Relaxed structures: BaFe2Si2

Films of BaFe2Si2 were cut with (100) or (101) faces. Each has the bulk's composition, and bare surfaces. Indices refer to the conventional cell of the ordered crystal (I4/mmm). The in-plane lattice was held at the bulk's, and all atoms relaxed.

The (100) surface of BaFe2Si2 (I4/mmm), 8.1 Å film, spin-polarized, relaxed in r2SCAN (doubtful: the cells may be in different spin or electronic states, so their differences needn't come from the stated change):
20
Lattice="11.5224 0 0 0 4.0701 0 0 0 19.0705" pbc="T T F"
Ba 5.761 2.035 6.419
Si 2.458 2.035 6.529
Si 9.064 2.035 6.529
Fe 3.106 0 7.269
Fe 8.417 0 7.269
Ba 0 0 7.632
Fe 3.13 2.035 8.816
Fe 8.392 2.035 8.816
Si 4.569 0 8.961
Si 6.953 0 8.961
Si 1.192 2.035 10.109
Si 10.33 2.035 10.109
Fe 2.631 0 10.255
Fe 8.891 0 10.255
Ba 5.761 2.035 11.438
Fe 2.656 2.035 11.802
Fe 8.867 2.035 11.802
Si 3.303 0 12.541
Si 8.22 0 12.541
Ba 0 0 12.652

The (100) surface of BaFe2Si2 (I4/mmm), 8.1 Å film, spin-polarized, relaxed in PBEsol:
20
Lattice="11.1612 0 0 0 4.047 0 0 0 19.0705" pbc="T T F"
Ba 5.581 2.023 6.495
Si 2.442 2.023 6.586
Si 8.719 2.023 6.586
Fe 2.864 0 7.375
Fe 8.297 0 7.375
Ba 0 0 7.738
Fe 3.033 2.023 8.825
Fe 8.128 2.023 8.825
Si 4.398 0 8.962
Si 6.763 0 8.962
Si 1.182 2.023 10.108
Si 9.979 2.023 10.108
Fe 2.547 0 10.245
Fe 8.614 0 10.245
Ba 5.581 2.023 11.333
Fe 2.717 2.023 11.695
Fe 8.444 2.023 11.695
Si 3.138 0 12.485
Si 8.023 0 12.485
Ba 0 0 12.575

The (101) surface of BaFe2Si2 (I4/mmm), 15.2 Å film, spin-polarized, relaxed in r2SCAN (doubtful: the cells may be in different spin or electronic states, so their differences needn't come from the stated change):
20
Lattice="6.4397 0.0452 0 -1.3132 3.8524 0 0 0 26.9552" pbc="T T F"
Si 4.989 1.701 6.622
Ba 1.703 0.581 7.271
Fe 3.82 3.452 7.49
Fe 4.699 1.602 8.977
Si 2.657 3.056 9.372
Si 0.264 2.24 10.06
Fe 4.771 3.777 10.286
Ba 2.804 0.956 11.836
Fe -0.344 2.033 12.325
Si 4.594 3.716 12.665
Si 0.813 2.427 14.29
Fe 0.624 0.213 14.63
Ba 3.917 1.335 15.119
Fe 0.636 2.367 16.669
Si 0.016 0.005 16.895
Si 2.75 3.088 17.583
Fe 2.021 0.689 17.978
Fe 1.587 2.691 19.465
Ba 5.017 1.71 19.684
Si 1.731 0.59 20.333

The (101) surface of BaFe2Si2 (I4/mmm), 15.2 Å film, spin-polarized, relaxed in PBEsol:
20
Lattice="6.2715 0.0001 0 -1.3058 3.8305 0 0 0 26.9552" pbc="T T F"
Si 4.65 1.585 6.808
Ba 1.622 0.553 7.584
Fe 3.773 3.424 7.682
Fe 4.545 1.549 9.101
Si 2.659 3.044 9.535
Si 0.152 2.19 10.25
Fe 4.633 3.717 10.463
Ba 2.662 0.908 11.877
Fe -0.403 2.001 12.444
Si 4.369 3.627 12.709
Si 0.854 2.429 14.246
Fe 0.66 0.225 14.511
Ba 3.867 1.318 15.079
Fe 0.59 2.339 16.492
Si 0.105 0.036 16.705
Si 2.565 3.012 17.42
Fe 1.984 0.676 17.854
Fe 1.45 2.632 19.273
Ba 4.907 1.673 19.372
Si 1.879 0.641 20.148
